Crystal record: Ca2Mn2Rh2AsP3 (C2)

Ca2Mn2Rh2AsP3 was modelled from CaMnRhP2 (I-4m2) by replacing 25% of the P by As in an ordered pattern.

r2SCAN: meta-GGA DFT (our DFT code), gave the structure
PBEsol: plane-wave DFT (our DFT code), relaxed for itself
PET-OMat-S: machine-learned potential, relaxed for itself
optB86b-vdW: plane-wave DFT (VASP), at the r2SCAN geometry

Computing times, on virtual CPUs of a shared Intel Xeon server
Method | k-points | One run
r2SCAN (our DFT code) | 7×7×6 | 3.1 min on 2 CPUs
PBEsol (our DFT code) | 7×7×6 | 3.4 min on 1 CPU
optB86b-vdW (VASP) | 7×7×6 | not given
r2SCAN+rVV10 (our DFT code) | 7×7×6 | 2.3 min on 1 CPU
PET-OMat-S | n/a | under 1 s on 1 CPU
One run is the wall time to compute the 10-atom cell from scratch, at fixed geometry with those k-points, plus any analysis of its bands, orbitals and charges, which differs between methods.

The properties listed below are for a state with no moment on Mn. The formation energy's elemental references include antiferromagnetic fcc Mn and orthorhombic P. The density of states is a broadened average over interpolated bands, and can be 20% or more from the value at the Fermi level itself.

Property | r2SCAN | PBEsol | PET-OMat-S | optB86b-vdW
Formation energy (eV/atom) | −0.829 | −0.891 | −0.842 | n/a
Volume per atom (Å³) | 15.99 | 15.47 | 16.17 | n/a
Bulk modulus (GPa) | n/a | 110 | 77 | n/a
Density of states within 0.4 eV of E_F (states/eV per atom) | 0.46 | 0.53 | n/a | 0.51
Shear modulus (GPa) | n/a | 77 | 59 | n/a
Debye temperature from elasticity (K) | n/a | 472 | 413 | n/a

It has no band gap in r2SCAN.

At 0 K, r2SCAN finds no imaginary vibration at the zone centre.

The crystal is monoclinic (C2). Its primitive cell in extended XYZ format, in Å:
10
Lattice="-1.9871 -5.0379 -1.9961 1.9871 -5.0379 1.9961 -3.9765 0 3.9944" pbc="T T T"
As 0 -6.302 0
P -1.988 -1.408 1.997
P -1.988 -8.71 1.997
P 0 -3.62 0
Ca 0 -10.067 0
Ca -1.988 -5.032 1.997
Mn -1.99 -2.541 0.028
Mn -1.986 -2.541 3.967
Rh -0.023 -2.56 2.003
Rh -3.954 -2.56 1.992